Monoclinic VIr2TeSe5 from first principles

VIr2TeSe5 was derived from VIr2Te6 (C2/m) by replacing 83.3% of the Te by Se in an ordered pattern.

VASP relaxed the cell in r2SCAN, with PBE PAW potentials (V_sv, Se, Te, Ir), a 500 eV cutoff, Gaussian smearing of 0.1 eV. A copy was also relaxed with PBEsol (VASP) and the machine-learned potential SevenNet-0.

Computing times, on virtual CPUs of a shared Intel Xeon server
Method | k-points | One run
r2SCAN (VASP) | 9×6×9 | not given
r2SCAN (GPAW) | 9×6×9 | 34 min on 8 CPUs
PBEsol (VASP) | 9×6×9 | not given
SevenNet-0 | n/a | under 1 s on 1 CPU
PBEsol+DMFT (w2dynamics) | 10×6×10 | not given
One run is the wall time to compute the 9-atom cell from scratch, at fixed geometry with those k-points, plus any analysis of its bands, orbitals and charges, which differs between methods. DMFT's k-points and times are for primitive cells, which can have fewer atoms, and one run covers its bands and all the iterations of its loop.

r2SCAN tends to overstate a metal's moments. The spins were started parallel, and another order may lie lower.

data_VIr2TeSe5
_symmetry_space_group_name_H-M 'Cm'
_symmetry_Int_Tables_number 8
_cell_length_a 18.802
_cell_length_b 3.812
_cell_length_c 5.29
_cell_angle_alpha 90
_cell_angle_beta 91.51
_cell_angle_gamma 90
loop_
_atom_site_label
_atom_site_fract_x
_atom_site_fract_y
_atom_site_fract_z
V1 0.9961 0 0.0192
Se1 0.1192 0 0.2043
Se2 0.8802 0 0.7917
Se3 0.2181 0 0.7162
Se4 0.7852 0 0.2719
Se5 0.4535 0 0.3037
Te1 0.5451 0 0.7022
Ir1 0.3379 0 0.5256
Ir2 0.6646 0 0.4653

Property | Method and value
Formation energy (eV/atom) | r2SCAN gives −0.471, PBEsol gives −0.377, SevenNet-0 gives −0.349
Spin moment per atom (μB) | r2SCAN gives 0.23, PBEsol gives 0.02
Volume per atom (Å³) | r2SCAN gives 21.05, PBEsol gives 20.00, SevenNet-0 gives 20.80
Bulk modulus (GPa) | SevenNet-0 gives 62

It has no band gap in r2SCAN, and the states at the Fermi level are mainly Se p, V d and Ir d. Dynamical mean-field theory (PBEsol+DMFT in w2dynamics; U = 4.9 eV and J = 0.64 eV on V d; a static U of 3 eV on Se p and 2 eV on Te p) describes the paramagnet at 600 K. Such results depend on U and J, and some true Mott insulators stay metals. The paramagnet is a bad metal, in which d electrons of V scatter too strongly to form quasiparticles, so it has no mass enhancement. It has unscreened d moments of up to 2.3 μB.

At 0 K, SevenNet-0 finds it unstable, with imaginary vibration in a supercell of 72 atoms (down to 26i cm⁻¹). Its r2SCAN energy of mixing from VIr2Te6 and VIr2Se6 in the C2/m structure is −9 meV/atom.